Relaxed structures: TaReS2Te2

Biaxial strain was applied to TaReS2Te2 in the (0001) plane. Positive strain is tensile. Indices refer to the conventional cell of the ordered crystal (P3m1). The atoms and the rest of the lattice relaxed, so that the only stress is the imposed one.

TaReS2Te2 (P3m1), unstable to distortion according to a learned potential, relaxed in PBE+D3(BJ) (GPAW):
{"group": "P3m1", "cell": {"a": 3.394, "c": 12.501}, "sites": [["Re", "1c", "2/3", "1/3", 0.759], ["S", "1a", 0, 0, 0.8684], ["S", "1c", "2/3", "1/3", 0.3867], ["Ta", "1a", 0, 0, 0.2673], ["Te", "1a", 0, 0, 0.6077], ["Te", "1c", "2/3", "1/3", 0.1108]]}

TaReS2Te2 (P3m1), -1.5% biaxial strain in the (0001) plane, relaxed in PBE+D3(BJ) (GPAW):
{"group": "P3m1", "cell": {"a": 3.343, "c": 12.598}, "sites": [["Re", "1c", "2/3", "1/3", 0.7596], ["S", "1a", 0, 0, 0.87], ["S", "1c", "2/3", "1/3", 0.3876], ["Ta", "1a", 0, 0, 0.2675], ["Te", "1a", 0, 0, 0.6052], ["Te", "1c", "2/3", "1/3", 0.1101]]}

TaReS2Te2 (P3m1), -0.75% biaxial strain in the (0001) plane, relaxed in PBE+D3(BJ) (GPAW):
{"group": "P3m1", "cell": {"a": 3.369, "c": 12.549}, "sites": [["Re", "1c", "2/3", "1/3", 0.7593], ["S", "1a", 0, 0, 0.8691], ["S", "1c", "2/3", "1/3", 0.3871], ["Ta", "1a", 0, 0, 0.2674], ["Te", "1a", 0, 0, 0.6064], ["Te", "1c", "2/3", "1/3", 0.1106]]}

TaReS2Te2 (P3m1), +0.75% biaxial strain in the (0001) plane, relaxed in PBE+D3(BJ) (GPAW):
{"group": "P3m1", "cell": {"a": 3.42, "c": 12.463}, "sites": [["Re", "1c", "2/3", "1/3", 0.7588], ["S", "1a", 0, 0, 0.8677], ["S", "1c", "2/3", "1/3", 0.3861], ["Ta", "1a", 0, 0, 0.2672], ["Te", "1a", 0, 0, 0.6092], ["Te", "1c", "2/3", "1/3", 0.111]]}

TaReS2Te2 (P3m1), +1.5% biaxial strain in the (0001) plane, relaxed in PBE+D3(BJ) (GPAW):
{"group": "P3m1", "cell": {"a": 3.445, "c": 12.435}, "sites": [["Re", "1c", "2/3", "1/3", 0.7587], ["S", "1a", 0, 0, 0.867], ["S", "1c", "2/3", "1/3", 0.3853], ["Ta", "1a", 0, 0, 0.2671], ["Te", "1a", 0, 0, 0.6107], ["Te", "1c", "2/3", "1/3", 0.1112]]}

TaReS2Te2 (P3m1), +1.5% biaxial strain in the (0001) plane, other dimensions held, relaxed in PBE+D3(BJ) (GPAW):
{"group": "P3m1", "cell": {"a": 3.445, "c": 12.501}, "sites": [["Re", "1c", "2/3", "1/3", 0.7584], ["S", "1a", 0, 0, 0.8661], ["S", "1c", "2/3", "1/3", 0.385], ["Ta", "1a", 0, 0, 0.2673], ["Te", "1a", 0, 0, 0.611], ["Te", "1c", "2/3", "1/3", 0.1122]]}
